Trigonal PrSmO3 from first principles

PrSmO3 was built from PrSmO3 (P2/m; itself made from Pr2O3 by substitution) by rearranging the Pr and Sm atoms into a pattern of space group P3m1.

How was it computed?
Structure relaxed by PBEsol in our DFT code. Relaxed separately: the machine-learned potential SevenNet-0.

Computing times, on virtual CPUs of a shared Intel Xeon (Granite Rapids) server
Method | k-points | One run
PBEsol (our DFT code) | 12×12×7 | 59 s on 8 CPUs
HSE03 (our DFT code) | 7×7×4 | 11 min on 2 CPUs
SevenNet-0 | n/a | under 1 s on 1 CPU
One run is the wall time to compute the 5-atom cell from scratch, at fixed geometry with those k-points, plus any analysis of its bands, orbitals and charges, which differs between methods.

PBEsol: Without U the 4f levels lie too near the Fermi level. The spins were started parallel, and another order may lie lower.

Where are the atoms?
data_PrSmO3
_symmetry_space_group_name_H-M 'P3m1'
_symmetry_Int_Tables_number 156
_cell_length_a 3.774
_cell_length_b 3.774
_cell_length_c 5.779
_cell_angle_alpha 90
_cell_angle_beta 90
_cell_angle_gamma 120
loop_
_atom_site_label
_atom_site_fract_x
_atom_site_fract_y
_atom_site_fract_z
O1 0.3333 0.6667 0.361
O2 0.6667 0.3333 0.6547
O3 0 0 0.9877
Pr1 0.3333 0.6667 0.7588
Sm1 0.6667 0.3333 0.2455

Pr has 7 O at 2.26 to 2.55 Å; Sm has 7 O at 2.28 to 2.64 Å.

What is known of its stability?
At 0 K, SevenNet-0 finds no imaginary vibration in a supercell of 40 atoms.

What does the calculation predict?
Property | PBEsol | SevenNet-0
Formation energy (eV/atom) | −3.313 | −3.383
Spin moment per atom (μB) | 1.40 | n/a
Volume per atom (Å³) | 14.25 | 15.56
Bulk modulus (GPa) | n/a | 122

It has no band gap in PBEsol. All-electron PBE in the program FLEUR has no result, as it didn't converge within the allowed steps.